Sc2In4C3Se3 (P1)

This crystal was derived from In2CSe (R3m; itself made from InAs by substitution) by replacing 33.3% of the In by Sc in an ordered pattern.

Method
The geometry is from PBEsol (VASP, 520 eV cutoff). Values from the machine-learned potential PET-OMat-S follow a separate relaxation.

Computing times, on virtual CPUs of a shared server
Method | k-points | One run
PBEsol (VASP) | 5×5×4 | 4.1 min on 8 CPUs
PET-OMat-S | n/a | under 1 s on 1 CPU
One run is the wall time to compute the 12-atom cell from scratch, at fixed geometry with those k-points, plus any analysis of its bands, orbitals and charges, which differs between methods.

The formation energy's elemental references include diamond-cubic C.

Properties
Band gap (eV): PBEsol gives 0.91
Formation energy (eV/atom): PBEsol gives −0.001, PET-OMat-S gives −0.029
Volume per atom (Å³): PBEsol gives 21.53, PET-OMat-S gives 22.59
Bulk modulus (GPa): PET-OMat-S gives 55
Harmonic-mean electron mass (m_e): PBEsol gives 0.335

In PBEsol the gap is direct in this ordered cell; the valence edge is mainly C p and Sc d.

Stability
At 0 K, PET-OMat-S finds no imaginary vibration in a supercell of 48 atoms. Its PBEsol energy of mixing from In2CSe and Sc2CSe in the R3m structure is +21 meV/atom.

Structure
Triclinic, P1 (No. 1), with a = 6.551 Å, b = 6.603 Å, c = 7.205 Å, α = 98.8°, β = 98.4°, γ = 119.7°
C (0.488, 0.486, 0.486), (0.854, 0.176, 0.517), (0.167, 0.842, 0.489)
Se (0.987, 0.990, 0.008), (0.338, 0.680, 0.021), (0.673, 0.337, 0.017)
In (0.575, 0.578, 0.797), (0.269, 0.943, 0.801), (0.494, 0.823, 0.444), (0.821, 0.479, 0.444)
Sc (0.951, 0.278, 0.820), (0.132, 0.137, 0.406)